Crystal record: ZrNbCu2Si4 (P4mm)

This crystal was modelled from TiNbCu2Si4 (P4mm) by replacing Ti by Zr.

We optimised the atoms and lattice with plane-wave r2SCAN, keeping the symmetry. For comparison we relaxed it with PBEsol and the machine-learned potential PET-OMAD-S.

Computing times, on virtual CPUs of a shared AMD EPYC server
Method | k-points | One run
r2SCAN | 11×11×5 | 54 s on 1 CPU
PBEsol | 11×11×5 | 45 s on 1 CPU
r2SCAN+SOC | 11×11×5 | 2.4 min on 1 CPU
HSE06 | 9×9×4 | 70 s on 4 CPUs
PET-OMAD-S | n/a | under 1 s on 1 CPU
One run is the wall time to compute the 8-atom cell from scratch, at fixed geometry with those k-points, plus any analysis of its bands, orbitals and charges, which differs between methods.

The resistivity is only the part that phonons cause in a perfect, ordered crystal, by the Boltzmann equation with harmonic phonons and no thermal expansion. In tests, half of 74 compounds measured 1.1 to 2 times r2SCAN's value, or 1.2 to 2.1 times PBEsol's, in part from their defects. A quarter measured more, carbides often several times as much, and a few about a third less than was computed. The mean over directions is the inverse of the mean conductivity, and is near a polycrystal's value. The density of states is a broadened average over interpolated bands, and can be 20% or more from the value at the Fermi level itself.

Property | r2SCAN | PBEsol | PET-OMAD-S
Formation energy (eV/atom) | −0.497 | −0.571 | −0.562
Volume per atom (Å³) | 14.70 | 14.42 | 14.44
Resistivity from phonons at 300 K (mean over directions), in μΩ cm | 21.1 | 21.0 | n/a
Bulk modulus (GPa) | n/a | 160 | 142
Density of states at E_F (states/eV per atom) | 0.19 | 0.20 | n/a

It has no band gap in r2SCAN, and the states at the Fermi level are mainly Si p, Nb d and Zr d. It has none in HSE06 either.

At 0 K, r2SCAN finds no imaginary vibration in a supercell of 256 atoms.

Tetragonal, P4mm (No. 99), with a = 3.624 Å, c = 8.953 Å
Si 1a (0, 0, 0.552), 1b (1/2, 1/2, 0.900), 2c (0, 1/2, 0.240)
Zr 1a (0, 0, 0.000)
Cu 2c (0, 1/2, 0.726)
Nb 1b (1/2, 1/2, 0.462)